Relaxed structures: Ti3NiSi4

Biaxial strain was applied to Ti3NiSi4 in the (001) plane. Positive strain is tensile. Indices refer to the conventional cell of the ordered crystal (Pmc21). The atoms and the rest of the lattice relaxed, so that the only stress is the imposed one.

Ti3NiSi4 (Pmc21), relaxed in rSCAN (GPAW):
{"group": "Pmc2_1", "cell": {"a": 3.63, "b": 9.583, "c": 6.52}, "sites": [["Ni", "2b", 0.5, 0.0639, 0.3103], ["Si", "2a", 0, 0.0359, 0.0367], ["Si", "2a", 0, 0.4465, 0.542], ["Si", "2b", 0.5, 0.185, 0.9631], ["Si", "2b", 0.5, 0.2913, 0.4552], ["Ti", "2a", 0, 0.1898, 0.692], ["Ti", "2a", 0, 0.3016, 0.1768], ["Ti", "2b", 0.5, 0.4359, 0.8241]]}

Ti3NiSi4 (Pmc21), relaxed in LDA (CP2K):
{"group": "Pmc2_1", "cell": {"a": 3.578, "b": 9.411, "c": 6.441}, "sites": [["Ni", "2b", 0.5, 0.0612, 0.3051], ["Si", "2a", 0, 0.0313, 0.0295], ["Si", "2a", 0, 0.4481, 0.544], ["Si", "2b", 0.5, 0.1863, 0.9648], ["Si", "2b", 0.5, 0.2882, 0.4563], ["Ti", "2a", 0, 0.1912, 0.696], ["Ti", "2a", 0, 0.2992, 0.1799], ["Ti", "2b", 0.5, 0.4372, 0.8244]]}

Ti3NiSi4 (Pmc21), -1% biaxial strain in the (001) plane, relaxed in PBE (VASP):
{"group": "Pmc2_1", "cell": {"a": 3.611, "b": 9.52, "c": 6.635}, "sites": [["Ni", "2b", 0.5, 0.0605, 0.3029], ["Si", "2a", 0, 0.0314, 0.0295], ["Si", "2a", 0, 0.4475, 0.5428], ["Si", "2b", 0.5, 0.1866, 0.9654], ["Si", "2b", 0.5, 0.2885, 0.4574], ["Ti", "2a", 0, 0.1912, 0.6982], ["Ti", "2a", 0, 0.2998, 0.181], ["Ti", "2b", 0.5, 0.4371, 0.8229]]}

Ti3NiSi4 (Pmc21), -0.5% biaxial strain in the (001) plane, relaxed in PBE (VASP):
{"group": "Pmc2_1", "cell": {"a": 3.629, "b": 9.568, "c": 6.595}, "sites": [["Ni", "2b", 0.5, 0.0615, 0.3057], ["Si", "2a", 0, 0.0331, 0.0321], ["Si", "2a", 0, 0.4473, 0.5426], ["Si", "2b", 0.5, 0.1864, 0.9645], ["Si", "2b", 0.5, 0.2895, 0.4566], ["Ti", "2a", 0, 0.1909, 0.6958], ["Ti", "2a", 0, 0.3006, 0.1794], ["Ti", "2b", 0.5, 0.4369, 0.8233]]}

Ti3NiSi4 (Pmc21), +0.5% biaxial strain in the (001) plane, relaxed in PBE (VASP):
{"group": "Pmc2_1", "cell": {"a": 3.665, "b": 9.664, "c": 6.516}, "sites": [["Ni", "2b", 0.5, 0.0634, 0.3089], ["Si", "2a", 0, 0.0354, 0.0359], ["Si", "2a", 0, 0.4469, 0.5429], ["Si", "2b", 0.5, 0.1859, 0.9632], ["Si", "2b", 0.5, 0.2914, 0.4555], ["Ti", "2a", 0, 0.1906, 0.6918], ["Ti", "2a", 0, 0.3016, 0.1769], ["Ti", "2b", 0.5, 0.4366, 0.8249]]}

Ti3NiSi4 (Pmc21), +1% biaxial strain in the (001) plane, relaxed in PBE (VASP):
{"group": "Pmc2_1", "cell": {"a": 3.683, "b": 9.712, "c": 6.479}, "sites": [["Ni", "2b", 0.5, 0.0644, 0.3102], ["Si", "2a", 0, 0.0365, 0.0378], ["Si", "2a", 0, 0.4467, 0.5431], ["Si", "2b", 0.5, 0.1856, 0.9626], ["Si", "2b", 0.5, 0.2922, 0.4551], ["Ti", "2a", 0, 0.1905, 0.6898], ["Ti", "2a", 0, 0.3021, 0.1756], ["Ti", "2b", 0.5, 0.4365, 0.8257]]}

Ti3NiSi4 (Pmc21), +1% biaxial strain in the (001) plane, relaxed in rSCAN (GPAW):
{"group": "Pmc2_1", "cell": {"a": 3.666, "b": 9.68, "c": 6.448}, "sites": [["Ni", "2b", 0.5, 0.0656, 0.3115], ["Si", "2a", 0, 0.0374, 0.0393], ["Si", "2a", 0, 0.446, 0.5427], ["Si", "2b", 0.5, 0.1844, 0.9624], ["Si", "2b", 0.5, 0.2927, 0.4546], ["Ti", "2a", 0, 0.1897, 0.6887], ["Ti", "2a", 0, 0.3024, 0.1749], ["Ti", "2b", 0.5, 0.4357, 0.826]]}

Ti3NiSi4 (Pmc21), +1% biaxial strain in the (001) plane, relaxed in LDA (CP2K):
{"group": "Pmc2_1", "cell": {"a": 3.613, "b": 9.505, "c": 6.366}, "sites": [["Ni", "2b", 0.5, 0.063, 0.3088], ["Si", "2a", 0, 0.034, 0.0342], ["Si", "2a", 0, 0.4476, 0.5441], ["Si", "2b", 0.5, 0.1859, 0.9632], ["Si", "2b", 0.5, 0.2899, 0.455], ["Ti", "2a", 0, 0.1909, 0.6918], ["Ti", "2a", 0, 0.3004, 0.1771], ["Ti", "2b", 0.5, 0.4369, 0.8258]]}

Ti3NiSi4 (Pmc21), +1% biaxial strain in the (001) plane, other dimensions held, relaxed in PBE (VASP):
{"group": "Pmc2_1", "cell": {"a": 3.683, "b": 9.712, "c": 6.555}, "sites": [["Ni", "2b", 0.5, 0.0638, 0.3088], ["Si", "2a", 0, 0.0358, 0.0365], ["Si", "2a", 0, 0.4468, 0.5429], ["Si", "2b", 0.5, 0.1858, 0.9631], ["Si", "2b", 0.5, 0.2914, 0.4554], ["Ti", "2a", 0, 0.1904, 0.6917], ["Ti", "2a", 0, 0.3018, 0.1767], ["Ti", "2b", 0.5, 0.4365, 0.8249]]}
